Relaxed structures: Al2PAs

Biaxial strain was applied to Al2PAs in the (11-20) plane. Positive strain is tensile. The atoms and the rest of the lattice relaxed, so that the only stress is the imposed one.

Al2PAs (P3m1), relaxed in PBEsol (VASP):
{"group": "P3m1", "cell": {"a": 3.933, "c": 19.399}, "sites": [["Al", "1b", "1/3", "2/3", 0.3392], ["Al", "1b", "1/3", "2/3", 0.6626], ["Al", "1b", "1/3", "2/3", 0.9959], ["Al", "1c", "2/3", "1/3", 0.1676], ["Al", "1c", "2/3", "1/3", 0.501], ["Al", "1c", "2/3", "1/3", 0.8344], ["As", "1b", "1/3", "2/3", 0.1229], ["As", "1b", "1/3", "2/3", 0.7896], ["As", "1c", "2/3", "1/3", 0.2944], ["P", "1b", "1/3", "2/3", 0.4618], ["P", "1c", "2/3", "1/3", 0.6237], ["P", "1c", "2/3", "1/3", 0.957]]}

Al2PAs (P3m1), relaxed in PBE+D3 (CP2K):
{"group": "P3m1", "cell": {"a": 3.942, "c": 19.476}, "sites": [["Al", "1b", "1/3", "2/3", 0.3393], ["Al", "1b", "1/3", "2/3", 0.6626], ["Al", "1b", "1/3", "2/3", 0.9959], ["Al", "1c", "2/3", "1/3", 0.1676], ["Al", "1c", "2/3", "1/3", 0.501], ["Al", "1c", "2/3", "1/3", 0.8345], ["As", "1b", "1/3", "2/3", 0.1229], ["As", "1b", "1/3", "2/3", 0.7895], ["As", "1c", "2/3", "1/3", 0.2944], ["P", "1b", "1/3", "2/3", 0.4617], ["P", "1c", "2/3", "1/3", 0.6235], ["P", "1c", "2/3", "1/3", 0.9569]]}

Al2PAs (P3m1), -1.5% biaxial strain in the (11-20) plane, relaxed in PBEsol (VASP):
{"group": "Cm", "cell": {"a": 6.71, "b": 3.977, "c": 19.109, "beta": 90.0}, "sites": [["Al", "2a", 0.1653, 0.5, 0.1672], ["Al", "2a", 0.1656, 0.5, 0.8341], ["Al", "2a", 0.1657, 0.5, 0.5006], ["Al", "2a", 0.3345, 0, 0.3389], ["Al", "2a", 0.3345, 0, 0.9955], ["Al", "2a", 0.3347, 0, 0.6622], ["As", "2a", 0.1713, 0.5, 0.2947], ["As", "2a", 0.3284, 0, 0.1232], ["As", "2a", 0.3287, 0, 0.7898], ["P", "2a", 0.1709, 0.5, 0.9575], ["P", "2a", 0.1711, 0.5, 0.6241], ["P", "2a", 0.3293, 0, 0.4622]]}

Al2PAs (P3m1), -1.5% biaxial strain in the (11-20) plane, relaxed in PBE+D3 (CP2K):
{"group": "Cm", "cell": {"a": 6.725, "b": 3.982, "c": 19.183, "beta": 90.0}, "sites": [["Al", "2a", 0.1652, 0.5, 0.1673], ["Al", "2a", 0.1656, 0.5, 0.8343], ["Al", "2a", 0.1658, 0.5, 0.5007], ["Al", "2a", 0.3344, 0, 0.9956], ["Al", "2a", 0.3344, 0, 0.3391], ["Al", "2a", 0.3347, 0, 0.6622], ["As", "2a", 0.171, 0.5, 0.2947], ["As", "2a", 0.3286, 0, 0.1231], ["As", "2a", 0.329, 0, 0.7898], ["P", "2a", 0.1706, 0.5, 0.9573], ["P", "2a", 0.1709, 0.5, 0.6239], ["P", "2a", 0.3297, 0, 0.4621]]}

Al2PAs (P3m1), -3% biaxial strain in the (11-20) plane, relaxed in PBEsol (VASP):
{"group": "Cm", "cell": {"a": 6.608, "b": 4.029, "c": 18.818, "beta": 90.0}, "sites": [["Al", "2a", 0.162, 0.5, 0.1668], ["Al", "2a", 0.163, 0.5, 0.8338], ["Al", "2a", 0.1638, 0.5, 0.5002], ["Al", "2a", 0.3368, 0, 0.995], ["Al", "2a", 0.3372, 0, 0.3386], ["Al", "2a", 0.3376, 0, 0.6617], ["As", "2a", 0.1783, 0.5, 0.2951], ["As", "2a", 0.3209, 0, 0.1235], ["As", "2a", 0.3219, 0, 0.7902], ["P", "2a", 0.177, 0.5, 0.958], ["P", "2a", 0.1777, 0.5, 0.6246], ["P", "2a", 0.3236, 0, 0.4628]]}

Al2PAs (P3m1), -3% biaxial strain in the (11-20) plane, relaxed in PBE+D3 (CP2K):
{"group": "Cm", "cell": {"a": 6.623, "b": 4.03, "c": 18.891, "beta": 90.0}, "sites": [["Al", "2a", 0.1621, 0.5, 0.1669], ["Al", "2a", 0.1634, 0.5, 0.8339], ["Al", "2a", 0.1643, 0.5, 0.5004], ["Al", "2a", 0.3365, 0, 0.9951], ["Al", "2a", 0.3369, 0, 0.3387], ["Al", "2a", 0.3374, 0, 0.6618], ["As", "2a", 0.1774, 0.5, 0.295], ["As", "2a", 0.3216, 0, 0.1234], ["As", "2a", 0.3228, 0, 0.7901], ["P", "2a", 0.1761, 0.5, 0.9577], ["P", "2a", 0.177, 0.5, 0.6243], ["P", "2a", 0.3247, 0, 0.4625]]}

Al2PAs (P3m1), -4.5% biaxial strain in the (11-20) plane, relaxed in PBEsol (VASP):
{"group": "Cm", "cell": {"a": 6.506, "b": 4.09, "c": 18.527, "beta": 90.0}, "sites": [["Al", "2a", 0.1557, 0.5, 0.1663], ["Al", "2a", 0.1584, 0.5, 0.8334], ["Al", "2a", 0.1606, 0.5, 0.4998], ["Al", "2a", 0.3409, 0, 0.9944], ["Al", "2a", 0.3424, 0, 0.3382], ["Al", "2a", 0.3428, 0, 0.6611], ["As", "2a", 0.1885, 0.5, 0.2954], ["As", "2a", 0.3096, 0, 0.1239], ["As", "2a", 0.3122, 0, 0.7905], ["P", "2a", 0.1855, 0.5, 0.9585], ["P", "2a", 0.1875, 0.5, 0.6251], ["P", "2a", 0.3158, 0, 0.4633]]}

Al2PAs (P3m1), -4.5% biaxial strain in the (11-20) plane, relaxed in r2SCAN (our DFT code):
{"group": "Cm", "cell": {"a": 6.508, "b": 4.077, "c": 18.544, "beta": 90.0}, "sites": [["Al", "2a", 0.1604, 0.5, 0.1663], ["Al", "2a", 0.1618, 0.5, 0.8334], ["Al", "2a", 0.1627, 0.5, 0.4998], ["Al", "2a", 0.3381, 0, 0.995], ["Al", "2a", 0.3385, 0, 0.3377], ["Al", "2a", 0.3392, 0, 0.6617], ["As", "2a", 0.1836, 0.5, 0.2952], ["As", "2a", 0.3153, 0, 0.1241], ["As", "2a", 0.3166, 0, 0.7907], ["P", "2a", 0.1819, 0.5, 0.9584], ["P", "2a", 0.183, 0.5, 0.625], ["P", "2a", 0.3189, 0, 0.4627]]}

Al2PAs (P3m1), -4.5% biaxial strain in the (11-20) plane, relaxed in PBE+D3 (CP2K):
{"group": "Cm", "cell": {"a": 6.52, "b": 4.087, "c": 18.599, "beta": 90.0}, "sites": [["Al", "2a", 0.1564, 0.5, 0.1665], ["Al", "2a", 0.1592, 0.5, 0.8336], ["Al", "2a", 0.1617, 0.5, 0.5], ["Al", "2a", 0.34, 0, 0.9946], ["Al", "2a", 0.3416, 0, 0.3384], ["Al", "2a", 0.342, 0, 0.6613], ["As", "2a", 0.1868, 0.5, 0.2953], ["As", "2a", 0.3111, 0, 0.1238], ["As", "2a", 0.3138, 0, 0.7904], ["P", "2a", 0.1838, 0.5, 0.9582], ["P", "2a", 0.1858, 0.5, 0.6248], ["P", "2a", 0.3178, 0, 0.4631]]}

Al2PAs (P3m1), -4.5% biaxial strain in the (11-20) plane, other dimensions held, relaxed in PBEsol (VASP):
{"group": "Cm", "cell": {"a": 6.506, "b": 3.933, "c": 18.527, "beta": 90.0}, "sites": [["Al", "2a", 0.1583, 0.5, 0.1669], ["Al", "2a", 0.1604, 0.5, 0.834], ["Al", "2a", 0.1626, 0.5, 0.5003], ["Al", "2a", 0.3387, 0, 0.9949], ["Al", "2a", 0.34, 0, 0.6616], ["Al", "2a", 0.3404, 0, 0.3388], ["As", "2a", 0.1808, 0.5, 0.2948], ["As", "2a", 0.3179, 0, 0.1232], ["As", "2a", 0.32, 0, 0.7899], ["P", "2a", 0.1784, 0.5, 0.958], ["P", "2a", 0.1796, 0.5, 0.6246], ["P", "2a", 0.3228, 0, 0.4629]]}

Al2PAs (P3m1), -4.5% biaxial strain in the (11-20) plane, other dimensions held, relaxed in PBE+D3 (CP2K):
{"group": "Cm", "cell": {"a": 6.52, "b": 3.942, "c": 18.599, "beta": 90.0}, "sites": [["Al", "2a", 0.1594, 0.5, 0.167], ["Al", "2a", 0.1615, 0.5, 0.8341], ["Al", "2a", 0.1636, 0.5, 0.5004], ["Al", "2a", 0.3377, 0, 0.995], ["Al", "2a", 0.339, 0, 0.6617], ["Al", "2a", 0.3392, 0, 0.339], ["As", "2a", 0.1793, 0.5, 0.2948], ["As", "2a", 0.3193, 0, 0.1232], ["As", "2a", 0.3213, 0, 0.7898], ["P", "2a", 0.1771, 0.5, 0.9578], ["P", "2a", 0.1784, 0.5, 0.6244], ["P", "2a", 0.3242, 0, 0.4627]]}
